Relaxed structures: Mg3ZnAl

Films of Mg3ZnAl were cut with (001), (100) or (110) faces. Each has the bulk's composition, and bare surfaces. Indices refer to the conventional cell of the ordered crystal (C2/m). The in-plane lattice was held at the bulk's, and all atoms relaxed.

Mg3ZnAl (C2/m), relaxed in PBEsol:
{"group": "C2/m", "cell": {"a": 10.43, "b": 4.561, "c": 8.35, "beta": 94.56}, "sites": [["Al", "4i", 0.0847, 0.5, 0.1291], ["Mg", "4i", 0.0831, 0, 0.3453], ["Mg", "4i", 0.1125, 0.5, 0.655], ["Mg", "4i", 0.1405, 0, 0.9298], ["Zn", "4i", 0.2491, 0.5, 0.3838]]}

The (001) surface of Mg3ZnAl (C2/m), 8.3 Å film, relaxed in r2SCAN:
10
Lattice="5.6833 0.0131 0 -1.8187 4.154 0 0 0 20.2304" pbc="T T F"
Mg 2.509 3.574 6.617
Al -0.264 2.36 6.858
Mg 0.554 0.242 8.841
Mg 3.473 1.52 8.85
Zn 1.095 2.955 9.097
Zn 1.98 0.867 11.133
Mg -0.397 2.301 11.381
Mg 2.522 3.579 11.389
Al 3.339 1.462 13.372
Mg 0.566 0.248 13.613

The (001) surface of Mg3ZnAl (C2/m), 8.3 Å film, relaxed in PBEsol:
10
Lattice="5.6928 0.0033 0 -1.8289 4.1775 0 0 0 20.2304" pbc="T T F"
Mg 2.507 3.587 6.623
Al -0.279 2.367 6.877
Mg 0.555 0.243 8.842
Mg 3.464 1.516 8.849
Zn 1.093 2.968 9.101
Zn 1.981 0.867 11.13
Mg -0.39 2.319 11.382
Mg 2.519 3.592 11.388
Al 3.353 1.468 13.353
Mg 0.567 0.248 13.607

The (100) surface of Mg3ZnAl (C2/m), 10.4 Å film, relaxed in r2SCAN:
20
Lattice="4.5347 0 0 0 8.4382 0 0 0 21.7068" pbc="T T F"
Mg 0 2.681 6.295
Al 2.267 1.068 6.82
Mg 2.267 6.271 6.859
Zn 2.267 3.566 7.633
Mg 0 8.076 7.55
Zn 0 5.075 7.905
Mg 0 2.616 9.361
Mg 2.267 0.249 9.58
Mg 2.267 4.959 9.942
Al 0 6.72 10.182
Al 0 0.644 11.525
Mg 2.267 2.406 11.765
Mg 2.267 7.115 12.127
Mg 0 4.748 12.345
Zn 0 2.289 13.802
Zn 2.267 3.798 14.074
Mg 0 7.727 14.157
Mg 2.267 1.093 14.848
Al 2.267 6.296 14.887
Mg 0 4.684 15.412

The (100) surface of Mg3ZnAl (C2/m), 10.4 Å film, relaxed in PBEsol:
20
Lattice="4.5603 0 0 0 8.3487 0 0 0 21.7068" pbc="T T F"
Mg 0 2.678 6.289
Al 2.28 1.047 6.804
Mg 2.28 6.203 6.865
Mg 0 7.991 7.547
Zn 2.28 3.512 7.658
Zn 0 5.028 7.937
Mg 0 2.587 9.371
Mg 2.28 0.236 9.566
Mg 2.28 4.918 9.946
Al 0 6.654 10.177
Al 0 0.632 11.53
Mg 2.28 2.368 11.761
Mg 2.28 7.05 12.141
Mg 0 4.7 12.336
Zn 0 2.258 13.77
Zn 2.28 3.774 14.048
Mg 0 7.644 14.16
Mg 2.28 1.084 14.842
Al 2.28 6.239 14.902
Mg 0 4.608 15.417

The (110) surface of Mg3ZnAl (C2/m), 8.3 Å film, relaxed in r2SCAN:
20
Lattice="8.4388 0.1404 0 -0.4413 5.6673 0 0 0 20.6782" pbc="T T F"
Mg 2.999 0.89 6.192
Mg 7.176 1.454 7.368
Zn 4.629 2.683 7.487
Mg 1.747 3.341 7.464
Al 7.026 4.21 7.96
Al 1.185 0.254 8.291
Mg 4.335 5.432 8.334
Zn 3.018 1.757 9.57
Mg 0.181 2.433 10.053
Mg 5.334 3.136 10.168
Mg 2.16 4.654 10.51
Mg 7.313 5.357 10.625
Zn 4.917 0.367 11.108
Mg 3.159 2.359 12.345
Al 6.751 1.869 12.387
Al 0.468 3.581 12.718
Mg 5.747 4.449 13.215
Zn 2.865 5.107 13.191
Mg 0.759 0.669 13.311
Mg 4.936 1.233 14.487

The (110) surface of Mg3ZnAl (C2/m), 8.3 Å film, relaxed in PBEsol:
20
Lattice="8.3487 0.0872 0 -0.4724 5.6735 0 0 0 20.6782" pbc="T T F"
Mg 3.003 0.884 6.146
Mg 7.077 1.425 7.348
Mg 1.693 3.337 7.43
Zn 4.558 2.692 7.499
Al 6.932 4.182 7.956
Al 1.179 0.26 8.259
Mg 4.246 5.428 8.368
Zn 2.962 1.77 9.55
Mg 0.16 2.421 10.055
Mg 5.286 3.073 10.172
Mg 2.079 4.675 10.507
Mg 7.206 5.327 10.623
Zn 4.877 0.304 11.128
Mg 3.12 2.32 12.31
Al 6.659 1.814 12.419
Al 0.434 3.566 12.722
Mg 5.673 4.411 13.248
Zn 2.808 5.056 13.18
Mg 0.761 0.649 13.33
Mg 4.835 1.191 14.532
